Crystal record: Pb3V2O7 (Ccce)

The starting structure is that of Sr3Rh2O7 (Ccce), with Rh replaced by V, and Sr replaced by Pb.

Method
VASP relaxed the atoms and the lattice in PBE+U, with PBE PAW potentials (O, V_pv, Pb_d), a 520 eV cutoff, Gaussian smearing of 0.05 eV, U = 3.25 eV on V d and 4×4×4 k-points along the computed cell's own vectors. r2SCAN was run once at that geometry, with no U, from the same starting spins. The spins are collinear and spin–orbit coupling is left out, so no moment has an orbital part. An atom's moment is the part within a sphere round it, so the atoms' moments needn't add up to the cell's. In a test, such moments on V to Ni lay typically 0.2 to 0.4 μB from measured ordered moments. In a test, a search of spin orders like the one below ended with antiparallel spins for three in four known antiferromagnets, and with parallel ones for seven in eight ferromagnets.

Computing times, on virtual CPUs of a shared server
Method | k-points | Work | Runs | Total CPU time
PBE+U (VASP) | 4×4×4 | 1 cell of 24 atoms, relaxed | 6 | 5.3 h
r2SCAN (VASP) | 4×4×4 | 1 cell of 24 atoms, fixed geometry | 1 | 3 h
A total includes any relaxation, mostly from another method's geometry, and further runs for band edges, spin states, other properties or references, whose cells and meshes can differ.

The PBE+U formation energy is against the pure elements, each relaxed by the same method but with no U on V. It includes the fitted corrections of Wang et al. (2021) that the Materials Project uses: −0.687 eV for each O and −1.700 eV for each V. In a test on known compounds, such values lay typically 0.05 eV per atom from measured enthalpies, and over 0.18 in one case of ten. It doesn't show whether the crystal is stable against other compounds.

Results
Net spin moment of the 24-atom cell: PBE+U gives 0.00 μB, r2SCAN gives 0.02 μB
Formation energy: PBE+U gives −1.957 eV/atom
Volume: PBE+U gives 14.10 Å³ per atom

In PBE+U the state given has antiparallel spins that cancel, and a gap at the computed k-points. Its spins started with sizes of 3 μB on V. The crystal was first relaxed from a start with parallel spins, and two other patterns of signs were then tried at that geometry. The lower lay 12 meV per atom of V below the first state, so it was relaxed in its turn and is the one given. The first had parallel spins, with a net moment of 4.00 μB for this cell. An order that wasn't tried may lie lower. The relaxation kept the symmetry of the atoms and their starting spins. Any distortions of under 0.02 Å were then averaged out.

Structure
The crystal is orthorhombic (Ccce). Its 24-atom cell in JSON:
{"lattice_angstrom": [[0.0, 0.0, -5.6322], [-5.6318, 0.0, 0.0], [-2.8159, 10.6678, 0.0]], "species": ["O", "O", "O", "O", "O", "O", "O", "O", "O", "O", "O", "O", "O", "O", "V", "V", "V", "V", "Pb", "Pb", "Pb", "Pb", "Pb", "Pb"], "fractional": [[0.0, 0.1794, 0.6412], [0.7939, 0.2007, 0.1865], [0.2939, 0.8871, 0.8135], [0.2939, 0.1129, 0.1865], [0.7939, 0.7993, 0.8135], [0.0, 0.0, 0.0], [0.5, 0.6794, 0.6412], [0.0, 0.8206, 0.3588], [0.7061, 0.7007, 0.1865], [0.2061, 0.3871, 0.8135], [0.2061, 0.6129, 0.1865], [0.7061, 0.2993, 0.8135], [0.5, 0.3206, 0.3588], [0.5, 0.5, 0.0], [0.0, 0.0941, 0.8119], [0.5, 0.5941, 0.8119], [0.0, 0.9059, 0.1881], [0.5, 0.4059, 0.1881], [0.5, 0.1753, 0.6493], [0.5, 0.8247, 0.3507], [0.5, 0.0, 0.0], [0.0, 0.6753, 0.6493], [0.0, 0.3247, 0.3507], [0.0, 0.5, 0.0]]}

Spin moments in μB, in the same order of atoms:
PBE+U: −0.05 0.00 0.00 0.00 0.00 0.00 0.05 0.05 0.00 0.00 0.00 0.00 −0.05 0.00 1.01 −1.01 −1.01 1.01 0.00 0.00 0.00 0.00 0.00 0.00
r2SCAN: 0.07 0.00 0.00 0.00 0.00 0.00 −0.07 −0.07 0.00 0.00 0.00 0.00 0.07 0.00 −0.97 0.98 0.98 −0.97 0.00 0.00 0.00 0.00 0.00 0.00